Relaxed structures: K3Mn2O8

One point defect at a time was put into K3Mn2O8: O vacancy (5-fold site); Mn vacancy. The perfect cell has 26 atoms. Its lattice was held, and the atoms relaxed.

K3Mn2O8 (R-3m), spin-polarized, relaxed in r2SCAN:
{"group": "R-3m", "cell": {"a": 5.715, "c": 21.174}, "sites": [["K", "3a", 0, 0, 0], ["K", "6c", 0, 0, 0.2036], ["Mn", "6c", 0, 0, 0.4076], ["O", "6c", 0, 0, 0.3316], ["O", "18h", 0.0259, 0.5129, 0.2331]]}

K3Mn2O8 (R-3m), spin-polarized, relaxed in PBEsol:
{"group": "R-3m", "cell": {"a": 5.713, "c": 21.144}, "sites": [["K", "3a", 0, 0, 0], ["K", "6c", 0, 0, 0.204], ["Mn", "6c", 0, 0, 0.4077], ["O", "6c", 0, 0, 0.3314], ["O", "18h", 0.0249, 0.5124, 0.233]]}

A neutral O vacancy (5-fold site) in K3Mn2O8 (R-3m), 26-atom cell, spin-polarized, relaxed in r2SCAN:
25
Lattice="2.8574 4.9491 0 -2.8574 4.9491 0 -2.8574 -1.6497 14.116" pbc="T T T"
O 0.041 3.276 0.001
K 2.82 4.971 0.017
O 0.06 6.564 0.03
Mn -0.043 3.324 1.609
O -1.376 4.094 2.088
O -0.061 1.809 2.191
O 1.26 4.097 2.191
K -0.087 6.649 2.721
K -0.448 0.259 4.425
O -1.652 2.676 4.992
O -0.286 5.041 4.992
Mn -0.865 3.799 5.897
O 0.252 3.154 6.901
O -2.176 4.556 6.867
K -0.199 6.714 7.118
Mn -2.56 4.777 8.571
O -1.096 0.633 8.753
O -2.667 3.296 9.237
O -1.331 5.611 9.237
K 0.195 3.187 9.692
K -2.748 1.586 11.358
O -4.121 4.16 11.988
O -1.486 4.157 11.999
O -2.806 6.438 11.988
Mn -2.803 4.918 12.536

A neutral O vacancy (5-fold site) in K3Mn2O8 (R-3m), 26-atom cell, spin-polarized, relaxed in PBEsol:
25
Lattice="2.8565 4.9477 0 -2.8565 4.9477 0 -2.8565 -1.6492 14.0961" pbc="T T T"
O 0.058 3.265 0.006
K 2.807 4.976 0.014
O 0.056 6.565 0.028
Mn -0.032 3.317 1.617
O -1.376 4.093 2.076
O -0.051 1.798 2.208
O 1.273 4.093 2.208
K -0.081 6.644 2.673
K -0.445 0.257 4.399
O -1.64 2.665 4.991
O -0.272 5.035 4.991
Mn -0.867 3.799 5.891
O 0.246 3.156 6.9
O -2.163 4.547 6.857
K -0.203 6.714 7.121
Mn -2.562 4.777 8.558
O -1.1 0.635 8.718
O -2.666 3.292 9.224
O -1.327 5.611 9.224
K 0.185 3.192 9.697
K -2.765 1.596 11.377
O -4.135 4.16 11.965
O -1.491 4.159 11.963
O -2.813 6.449 11.965
Mn -2.81 4.921 12.51

A neutral Mn vacancy in K3Mn2O8 (R-3m), 26-atom cell, spin-polarized, relaxed in r2SCAN:
25
Lattice="2.8574 4.9491 0 -2.8574 4.9491 0 -2.8574 -1.6497 14.116" pbc="T T T"
K -2.857 4.949 0.175
O 0 3.299 0.406
O 0 2.084 2.105
O -1.053 3.907 2.105
O 1.053 3.907 2.105
K 0 6.599 2.571
K -2.857 4.949 4.131
O -1.312 2.542 4.94
O 0 4.815 4.94
O -1.545 7.491 4.94
Mn 0 3.299 5.467
O -2.857 4.949 6.996
K -2.857 1.65 7.065
O 0 3.299 7.072
Mn -2.857 4.949 8.609
O -1.318 0.761 9.163
O -2.857 3.427 9.163
O -1.539 5.71 9.163
K 0 3.299 9.792
K -2.857 1.65 11.48
O -4.177 4.187 11.967
O -1.538 4.187 11.967
O -2.857 6.473 11.967
Mn -2.857 4.949 12.502
O -2.857 4.949 14.09

A neutral Mn vacancy in K3Mn2O8 (R-3m), 26-atom cell, spin-polarized, relaxed in PBEsol:
25
Lattice="2.8565 4.9477 0 -2.8565 4.9477 0 -2.8565 -1.6492 14.0961" pbc="T T T"
K -2.857 4.948 0.187
O 0 3.298 0.401
O 0 2.096 2.086
O -1.041 3.9 2.086
O 1.041 3.9 2.086
K 0 6.597 2.559
K -2.857 4.948 4.131
O -1.318 2.538 4.932
O 0 4.82 4.932
O -1.539 7.485 4.932
Mn 0 3.298 5.462
O -2.857 4.948 6.987
K 0 6.597 7.044
O 0 3.298 7.073
Mn -2.857 4.948 8.599
O -1.32 0.762 9.152
O -2.857 3.423 9.152
O -1.536 5.71 9.152
K 0 3.298 9.774
K -2.857 1.649 11.518
O -4.18 4.183 11.943
O -1.533 4.183 11.943
O -2.857 6.476 11.943
Mn -2.857 4.948 12.48
O -2.857 4.948 14.073
